Relaxed structures: ZrNCl

Biaxial strain was applied to ZrNCl in the (0001) plane. Positive strain is tensile. The atoms and the rest of the lattice relaxed, so that the only stress is the imposed one.

ZrNCl (R-3m), relaxed in LDA (Quantum ESPRESSO):
{"group": "R-3m", "cell": {"a": 3.564, "c": 27.061}, "sites": [["Cl", "6c", 0, 0, 0.3868], ["N", "6c", 0, 0, 0.198], ["Zr", "6c", 0, 0, 0.1187]]}

ZrNCl (R-3m), -1.5% biaxial strain in the (0001) plane, relaxed in r2SCAN+D3(BJ) (VASP):
{"group": "R-3m", "cell": {"a": 3.55, "c": 27.863}, "sites": [["Cl", "6c", 0, 0, 0.3869], ["N", "6c", 0, 0, 0.1976], ["Zr", "6c", 0, 0, 0.1188]]}

ZrNCl (R-3m), -1.5% biaxial strain in the (0001) plane, relaxed in rev-vdW-DF2 (VASP):
{"group": "R-3m", "cell": {"a": 3.555, "c": 27.969}, "sites": [["Cl", "6c", 0, 0, 0.3871], ["N", "6c", 0, 0, 0.1976], ["Zr", "6c", 0, 0, 0.1188]]}

ZrNCl (R-3m), -1.5% biaxial strain in the (0001) plane, relaxed in LDA (Quantum ESPRESSO):
{"group": "R-3m", "cell": {"a": 3.51, "c": 27.4}, "sites": [["Cl", "6c", 0, 0, 0.3866], ["N", "6c", 0, 0, 0.1977], ["Zr", "6c", 0, 0, 0.1185]]}

ZrNCl (R-3m), -3% biaxial strain in the (0001) plane, relaxed in r2SCAN+D3(BJ) (VASP):
{"group": "R-3m", "cell": {"a": 3.496, "c": 28.178}, "sites": [["Cl", "6c", 0, 0, 0.3866], ["N", "6c", 0, 0, 0.1974], ["Zr", "6c", 0, 0, 0.1184]]}

ZrNCl (R-3m), -3% biaxial strain in the (0001) plane, relaxed in rev-vdW-DF2 (VASP):
{"group": "R-3m", "cell": {"a": 3.501, "c": 28.298}, "sites": [["Cl", "6c", 0, 0, 0.3868], ["N", "6c", 0, 0, 0.1973], ["Zr", "6c", 0, 0, 0.1184]]}

ZrNCl (R-3m), -3% biaxial strain in the (0001) plane, relaxed in LDA (Quantum ESPRESSO):
{"group": "R-3m", "cell": {"a": 3.457, "c": 27.74}, "sites": [["Cl", "6c", 0, 0, 0.3863], ["N", "6c", 0, 0, 0.1974], ["Zr", "6c", 0, 0, 0.1181]]}

ZrNCl (R-3m), -4.5% biaxial strain in the (0001) plane, relaxed in r2SCAN+D3(BJ) (VASP):
{"group": "R-3m", "cell": {"a": 3.442, "c": 28.505}, "sites": [["Cl", "6c", 0, 0, 0.3863], ["N", "6c", 0, 0, 0.1972], ["Zr", "6c", 0, 0, 0.1179]]}

ZrNCl (R-3m), -4.5% biaxial strain in the (0001) plane, relaxed in rev-vdW-DF2 (VASP):
{"group": "R-3m", "cell": {"a": 3.446, "c": 28.635}, "sites": [["Cl", "6c", 0, 0, 0.3864], ["N", "6c", 0, 0, 0.1971], ["Zr", "6c", 0, 0, 0.118]]}

ZrNCl (R-3m), -4.5% biaxial strain in the (0001) plane, relaxed in LDA (Quantum ESPRESSO):
{"group": "R-3m", "cell": {"a": 3.404, "c": 28.084}, "sites": [["Cl", "6c", 0, 0, 0.3861], ["N", "6c", 0, 0, 0.1971], ["Zr", "6c", 0, 0, 0.1177]]}

ZrNCl (R-3m), -4.5% biaxial strain in the (0001) plane, other dimensions held, relaxed in r2SCAN+D3(BJ) (VASP):
{"group": "R-3m", "cell": {"a": 3.442, "c": 27.554}, "sites": [["Cl", "6c", 0, 0, 0.3834], ["N", "6c", 0, 0, 0.1981], ["Zr", "6c", 0, 0, 0.1166]]}

ZrNCl (R-3m), -4.5% biaxial strain in the (0001) plane, other dimensions held, relaxed in rev-vdW-DF2 (VASP):
{"group": "R-3m", "cell": {"a": 3.446, "c": 27.645}, "sites": [["Cl", "6c", 0, 0, 0.3834], ["N", "6c", 0, 0, 0.198], ["Zr", "6c", 0, 0, 0.1166]]}

ZrNCl (R-3m), -4.5% biaxial strain in the (0001) plane, other dimensions held, relaxed in LDA (Quantum ESPRESSO):
{"group": "R-3m", "cell": {"a": 3.404, "c": 27.062}, "sites": [["Cl", "6c", 0, 0, 0.3827], ["N", "6c", 0, 0, 0.1981], ["Zr", "6c", 0, 0, 0.1162]]}
